Relaxed structures: ScCrO4

In ScCrO4, one Cr atom in 6 was replaced by V, Mn or W. All runs used one cell of 36 atoms, in which the atoms and the lattice relaxed.

ScCrO4 (I41/amd), spin-polarized, relaxed in r2SCAN+rVV10:
{"group": "I4_1/amd", "origin": 2, "cell": {"a": 6.746, "c": 6.06}, "sites": [["Cr", "4a", 0, 0.25, 0.875], ["O", "16h", 0, 0.0586, 0.696], ["Sc", "4b", 0, 0.25, 0.375]]}

ScCrO4 (I41/amd), spin-polarized, relaxed in HSE06:
{"group": "I4_1/amd", "origin": 2, "cell": {"a": 6.78, "c": 6.035}, "sites": [["Cr", "4a", 0, 0.25, 0.875], ["O", "16h", 0, 0.0605, 0.6965], ["Sc", "4b", 0, 0.25, 0.375]]}

ScCrO4 (I41/amd), spin-polarized, relaxed in HSE12:
{"group": "I4_1/amd", "origin": 2, "cell": {"a": 6.764, "c": 6.023}, "sites": [["Cr", "4a", 0, 0.25, 0.875], ["O", "16h", 0, 0.0606, 0.6968], ["Sc", "4b", 0, 0.25, 0.375]]}

V substituting for Cr in ScCrO4 (I41/amd), 1 in 6, spin-polarized, relaxed in r2SCAN:
{"group": "I-4m2", "cell": {"a": 6.771, "c": 18.229}, "sites": [["Cr", "2b", 0, 0, 0.5], ["Cr", "4e", 0, 0, 0.1668], ["Cr", "4f", 0, 0.5, 0.0831], ["O", "8i", 0, 0.1906, 0.893], ["O", "8i", 0, 0.1909, 0.5594], ["O", "8i", 0, 0.1913, 0.2261], ["O", "8i", 0, 0.3073, 0.6901], ["O", "8i", 0, 0.3091, 0.3573], ["O", "8i", 0, 0.3093, 0.0235], ["Sc", "2a", 0, 0, 0], ["Sc", "2c", 0, 0.5, 0.25], ["Sc", "4e", 0, 0, 0.3342], ["Sc", "4f", 0, 0.5, 0.5832], ["V", "2d", 0, 0.5, 0.75]]}

V substituting for Cr in ScCrO4 (I41/amd), 1 in 6, spin-polarized, relaxed in PBEsol:
{"group": "I-4m2", "cell": {"a": 6.756, "c": 18.103}, "sites": [["Cr", "2b", 0, 0, 0.5], ["Cr", "4e", 0, 0, 0.1668], ["Cr", "4f", 0, 0.5, 0.0832], ["O", "8i", 0, 0.1904, 0.8936], ["O", "8i", 0, 0.1909, 0.5598], ["O", "8i", 0, 0.1915, 0.2263], ["O", "8i", 0, 0.3069, 0.6897], ["O", "8i", 0, 0.309, 0.3568], ["O", "8i", 0, 0.3092, 0.0232], ["Sc", "2a", 0, 0, 0], ["Sc", "2c", 0, 0.5, 0.25], ["Sc", "4e", 0, 0, 0.3343], ["Sc", "4f", 0, 0.5, 0.5833], ["V", "2d", 0, 0.5, 0.75]]}

V substituting for Cr in ScCrO4 (I41/amd), 1 in 6, spin-polarized, relaxed in r2SCAN+rVV10:
{"group": "I-4m2", "cell": {"a": 6.749, "c": 18.199}, "sites": [["Cr", "2b", 0, 0, 0.5], ["Cr", "4e", 0, 0, 0.1668], ["Cr", "4f", 0, 0.5, 0.0831], ["O", "8i", 0, 0.191, 0.893], ["O", "8i", 0, 0.1913, 0.5595], ["O", "8i", 0, 0.1917, 0.2262], ["O", "8i", 0, 0.3069, 0.6901], ["O", "8i", 0, 0.3086, 0.3573], ["O", "8i", 0, 0.3089, 0.0234], ["Sc", "2a", 0, 0, 0], ["Sc", "2c", 0, 0.5, 0.25], ["Sc", "4e", 0, 0, 0.3342], ["Sc", "4f", 0, 0.5, 0.5833], ["V", "2d", 0, 0.5, 0.75]]}

V substituting for Cr in ScCrO4 (I41/amd), 1 in 6, spin-polarized, relaxed in HSE06:
{"group": "I-4m2", "cell": {"a": 6.779, "c": 18.135}, "sites": [["Cr", "2b", 0, 0, 0.5], ["Cr", "4e", 0, 0, 0.167], ["Cr", "4f", 0, 0.5, 0.0833], ["O", "8i", 0, 0.1895, 0.5593], ["O", "8i", 0, 0.1896, 0.8926], ["O", "8i", 0, 0.19, 0.226], ["O", "8i", 0, 0.3085, 0.6903], ["O", "8i", 0, 0.3104, 0.3575], ["O", "8i", 0, 0.3108, 0.0236], ["Sc", "2a", 0, 0, 0], ["Sc", "2c", 0, 0.5, 0.25], ["Sc", "4e", 0, 0, 0.3344], ["Sc", "4f", 0, 0.5, 0.5829], ["V", "2d", 0, 0.5, 0.75]]}

V substituting for Cr in ScCrO4 (I41/amd), 1 in 6, spin-polarized, relaxed in HSE12:
{"group": "I-4m2", "cell": {"a": 6.763, "c": 18.1}, "sites": [["Cr", "2b", 0, 0, 0.5], ["Cr", "4e", 0, 0, 0.1669], ["Cr", "4f", 0, 0.5, 0.0833], ["O", "8i", 0, 0.1895, 0.5592], ["O", "8i", 0, 0.1895, 0.8925], ["O", "8i", 0, 0.1899, 0.226], ["O", "8i", 0, 0.3087, 0.6904], ["O", "8i", 0, 0.3105, 0.3576], ["O", "8i", 0, 0.3108, 0.0237], ["Sc", "2a", 0, 0, 0], ["Sc", "2c", 0, 0.5, 0.25], ["Sc", "4e", 0, 0, 0.3343], ["Sc", "4f", 0, 0.5, 0.5829], ["V", "2d", 0, 0.5, 0.75]]}

Mn substituting for Cr in ScCrO4 (I41/amd), 1 in 6, spin-polarized, relaxed in r2SCAN:
{"group": "I-4m2", "cell": {"a": 6.77, "c": 18.17}, "sites": [["Cr", "2b", 0, 0, 0.5], ["Cr", "4e", 0, 0, 0.1663], ["Cr", "4f", 0, 0.5, 0.0832], ["Mn", "2d", 0, 0.5, 0.75], ["O", "8i", 0, 0.1902, 0.2267], ["O", "8i", 0, 0.1903, 0.8935], ["O", "8i", 0, 0.1911, 0.5597], ["O", "8i", 0, 0.3091, 0.0238], ["O", "8i", 0, 0.3093, 0.3571], ["O", "8i", 0, 0.3121, 0.6894], ["Sc", "2a", 0, 0, 0], ["Sc", "2c", 0, 0.5, 0.25], ["Sc", "4e", 0, 0, 0.3323], ["Sc", "4f", 0, 0.5, 0.5841]]}

Mn substituting for Cr in ScCrO4 (I41/amd), 1 in 6, spin-polarized, relaxed in PBEsol:
{"group": "I-4m2", "cell": {"a": 6.753, "c": 18.061}, "sites": [["Cr", "2b", 0, 0, 0.5], ["Cr", "4e", 0, 0, 0.1664], ["Cr", "4f", 0, 0.5, 0.0831], ["Mn", "2d", 0, 0.5, 0.75], ["O", "8i", 0, 0.1895, 0.8941], ["O", "8i", 0, 0.1906, 0.2268], ["O", "8i", 0, 0.1915, 0.5596], ["O", "8i", 0, 0.3087, 0.0237], ["O", "8i", 0, 0.3093, 0.3567], ["O", "8i", 0, 0.3118, 0.6879], ["Sc", "2a", 0, 0, 0], ["Sc", "2c", 0, 0.5, 0.25], ["Sc", "4e", 0, 0, 0.3326], ["Sc", "4f", 0, 0.5, 0.5849]]}

Mn substituting for Cr in ScCrO4 (I41/amd), 1 in 6, spin-polarized, relaxed in r2SCAN+rVV10:
{"group": "I-4m2", "cell": {"a": 6.747, "c": 18.146}, "sites": [["Cr", "2b", 0, 0, 0.5], ["Cr", "4e", 0, 0, 0.1663], ["Cr", "4f", 0, 0.5, 0.0832], ["Mn", "2d", 0, 0.5, 0.75], ["O", "8i", 0, 0.1907, 0.2267], ["O", "8i", 0, 0.1908, 0.8935], ["O", "8i", 0, 0.1915, 0.5598], ["O", "8i", 0, 0.3087, 0.0238], ["O", "8i", 0, 0.3088, 0.357], ["O", "8i", 0, 0.3116, 0.6893], ["Sc", "2a", 0, 0, 0], ["Sc", "2c", 0, 0.5, 0.25], ["Sc", "4e", 0, 0, 0.3323], ["Sc", "4f", 0, 0.5, 0.584]]}

Mn substituting for Cr in ScCrO4 (I41/amd), 1 in 6, spin-polarized, relaxed in HSE06:
{"group": "I-4m2", "cell": {"a": 6.78, "c": 18.074}, "sites": [["Cr", "2b", 0, 0, 0.5], ["Cr", "4e", 0, 0, 0.1664], ["Cr", "4f", 0, 0.5, 0.0833], ["Mn", "2d", 0, 0.5, 0.75], ["O", "8i", 0, 0.1887, 0.2267], ["O", "8i", 0, 0.1894, 0.5597], ["O", "8i", 0, 0.1894, 0.8928], ["O", "8i", 0, 0.3103, 0.0238], ["O", "8i", 0, 0.3106, 0.3571], ["O", "8i", 0, 0.3133, 0.6897], ["Sc", "2a", 0, 0, 0], ["Sc", "2c", 0, 0.5, 0.25], ["Sc", "4e", 0, 0, 0.3327], ["Sc", "4f", 0, 0.5, 0.5837]]}

Mn substituting for Cr in ScCrO4 (I41/amd), 1 in 6, spin-polarized, relaxed in HSE12:
{"group": "I-4m2", "cell": {"a": 6.764, "c": 18.041}, "sites": [["Cr", "2b", 0, 0, 0.5], ["Cr", "4e", 0, 0, 0.1664], ["Cr", "4f", 0, 0.5, 0.0833], ["Mn", "2d", 0, 0.5, 0.75], ["O", "8i", 0, 0.1886, 0.2265], ["O", "8i", 0, 0.1893, 0.5596], ["O", "8i", 0, 0.1894, 0.8927], ["O", "8i", 0, 0.3104, 0.0239], ["O", "8i", 0, 0.3107, 0.3572], ["O", "8i", 0, 0.3134, 0.6898], ["Sc", "2a", 0, 0, 0], ["Sc", "2c", 0, 0.5, 0.25], ["Sc", "4e", 0, 0, 0.3327], ["Sc", "4f", 0, 0.5, 0.5837]]}

W substituting for Cr in ScCrO4 (I41/amd), 1 in 6, spin-polarized, relaxed in r2SCAN:
{"group": "I-4m2", "cell": {"a": 6.782, "c": 18.571}, "sites": [["Cr", "2b", 0, 0, 0.5], ["Cr", "4e", 0, 0, 0.1659], ["Cr", "4f", 0, 0.5, 0.0866], ["O", "8i", 0, 0.1899, 0.5607], ["O", "8i", 0, 0.1921, 0.2233], ["O", "8i", 0, 0.1937, 0.8919], ["O", "8i", 0, 0.2971, 0.6908], ["O", "8i", 0, 0.3074, 0.3551], ["O", "8i", 0, 0.3108, 0.0237], ["Sc", "2a", 0, 0, 0], ["Sc", "2c", 0, 0.5, 0.25], ["Sc", "4e", 0, 0, 0.3405], ["Sc", "4f", 0, 0.5, 0.5709], ["W", "2d", 0, 0.5, 0.75]]}

W substituting for Cr in ScCrO4 (I41/amd), 1 in 6, spin-polarized, relaxed in PBEsol:
{"group": "I-4m2", "cell": {"a": 6.767, "c": 18.433}, "sites": [["Cr", "2b", 0, 0, 0.5], ["Cr", "4e", 0, 0, 0.1657], ["Cr", "4f", 0, 0.5, 0.0865], ["O", "8i", 0, 0.1898, 0.5608], ["O", "8i", 0, 0.1921, 0.2238], ["O", "8i", 0, 0.1937, 0.8929], ["O", "8i", 0, 0.2969, 0.69], ["O", "8i", 0, 0.3076, 0.3548], ["O", "8i", 0, 0.3106, 0.0238], ["Sc", "2a", 0, 0, 0], ["Sc", "2c", 0, 0.5, 0.25], ["Sc", "4e", 0, 0, 0.3398], ["Sc", "4f", 0, 0.5, 0.5713], ["W", "2d", 0, 0.5, 0.75]]}

W substituting for Cr in ScCrO4 (I41/amd), 1 in 6, spin-polarized, relaxed in r2SCAN+rVV10:
{"group": "I-4m2", "cell": {"a": 6.761, "c": 18.509}, "sites": [["Cr", "2b", 0, 0, 0.5], ["Cr", "4e", 0, 0, 0.1661], ["Cr", "4f", 0, 0.5, 0.0863], ["O", "8i", 0, 0.1904, 0.5606], ["O", "8i", 0, 0.192, 0.2241], ["O", "8i", 0, 0.1946, 0.8917], ["O", "8i", 0, 0.2973, 0.6903], ["O", "8i", 0, 0.3073, 0.3552], ["O", "8i", 0, 0.3101, 0.0237], ["Sc", "2a", 0, 0, 0], ["Sc", "2c", 0, 0.5, 0.25], ["Sc", "4e", 0, 0, 0.3398], ["Sc", "4f", 0, 0.5, 0.5717], ["W", "2d", 0, 0.5, 0.75]]}

W substituting for Cr in ScCrO4 (I41/amd), 1 in 6, spin-polarized, relaxed in HSE12:
{"group": "I-4m2", "cell": {"a": 6.757, "c": 18.591}, "sites": [["Cr", "2b", 0, 0, 0.5], ["Cr", "4e", 0, 0, 0.1661], ["Cr", "4f", 0, 0.5, 0.0862], ["O", "8i", 0, 0.1904, 0.8933], ["O", "8i", 0, 0.1912, 0.5627], ["O", "8i", 0, 0.1956, 0.2205], ["O", "8i", 0, 0.2956, 0.6921], ["O", "8i", 0, 0.3101, 0.3573], ["O", "8i", 0, 0.3132, 0.0255], ["Sc", "2a", 0, 0, 0], ["Sc", "2c", 0, 0.5, 0.25], ["Sc", "4e", 0, 0, 0.3452], ["Sc", "4f", 0, 0.5, 0.5721], ["W", "2d", 0, 0.5, 0.75]]}
